Relaxed structures: Fe3Al2Si

In Fe3Al2Si, one Si atom in 9 was replaced by Zn or In. All runs used one cell of 54 atoms, in which the atoms and the lattice relaxed.

Fe3Al2Si (P-3m1), spin-polarized, relaxed in r2SCAN:
{"group": "P-3m1", "cell": {"a": 3.961, "c": 4.862}, "sites": [["Al", "2d", "1/3", "2/3", 0.8427], ["Fe", "1a", 0, 0, 0], ["Fe", "2d", "1/3", "2/3", 0.3476], ["Si", "1b", 0, 0, 0.5]]}

Zn substituting for Si in Fe3Al2Si (P-3m1), 1 in 9, spin-polarized, relaxed in r2SCAN (doubtful):
{"group": "R-3m", "cell": {"a": 12.021, "c": 14.747}, "sites": [["Al", "18h", 0.1068, 0.5534, 0.8883], ["Al", "18h", 0.1088, 0.2175, 0.5497], ["Al", "18h", 0.1102, 0.2203, 0.8819], ["Fe", "3b", 0, 0, 0.5], ["Fe", "6c", 0, 0, 0.1753], ["Fe", "18g", 0, 0.3334, 0.5], ["Fe", "18h", 0.1001, 0.55, 0.7126], ["Fe", "18h", 0.1041, 0.552, 0.3813], ["Fe", "18h", 0.1099, 0.2198, 0.3852], ["Si", "6c", 0, 0, 0.341], ["Si", "18f", 0, 0.3445, 0], ["Zn", "3a", 0, 0, 0]]}

Zn substituting for Si in Fe3Al2Si (P-3m1), 1 in 9, spin-polarized, relaxed in PBEsol:
{"group": "R-3m", "cell": {"a": 11.888, "c": 14.59}, "sites": [["Al", "18h", 0.1102, 0.2204, 0.8864], ["Al", "18h", 0.1103, 0.5551, 0.8867], ["Al", "18h", 0.1104, 0.2208, 0.5523], ["Fe", "3b", 0, 0, 0.5], ["Fe", "6c", 0, 0, 0.1714], ["Fe", "18g", 0, 0.3334, 0.5], ["Fe", "18h", 0.1056, 0.5528, 0.7186], ["Fe", "18h", 0.1105, 0.5553, 0.3847], ["Fe", "18h", 0.111, 0.222, 0.3849], ["Si", "6c", 0, 0, 0.3343], ["Si", "18f", 0, 0.3349, 0], ["Zn", "3a", 0, 0, 0]]}

In substituting for Si in Fe3Al2Si (P-3m1), 1 in 9, spin-polarized, relaxed in r2SCAN (doubtful):
{"group": "R-3m", "cell": {"a": 12.078, "c": 14.815}, "sites": [["Al", "18h", 0.1046, 0.5523, 0.8877], ["Al", "18h", 0.1083, 0.2165, 0.5488], ["Al", "18h", 0.1105, 0.221, 0.8819], ["Fe", "3b", 0, 0, 0.5], ["Fe", "6c", 0, 0, 0.1813], ["Fe", "18g", 0, 0.3332, 0.5], ["Fe", "18h", 0.0915, 0.5457, 0.7129], ["Fe", "18h", 0.1052, 0.5526, 0.3812], ["Fe", "18h", 0.1097, 0.2195, 0.3846], ["In", "3a", 0, 0, 0], ["Si", "6c", 0, 0, 0.3433], ["Si", "18f", 0, 0.3443, 0]]}

In substituting for Si in Fe3Al2Si (P-3m1), 1 in 9, spin-polarized, relaxed in PBEsol:
{"group": "R-3m", "cell": {"a": 11.938, "c": 14.639}, "sites": [["Al", "18h", 0.1091, 0.5546, 0.8866], ["Al", "18h", 0.1097, 0.2193, 0.5519], ["Al", "18h", 0.1108, 0.5554, 0.5523], ["Fe", "3b", 0, 0, 0.5], ["Fe", "6c", 0, 0, 0.1759], ["Fe", "18g", 0, 0.3327, 0.5], ["Fe", "18h", 0.0996, 0.5498, 0.7196], ["Fe", "18h", 0.1108, 0.2217, 0.7179], ["Fe", "18h", 0.111, 0.2219, 0.3846], ["In", "3a", 0, 0, 0], ["Si", "6c", 0, 0, 0.3359], ["Si", "18f", 0, 0.3355, 0]]}
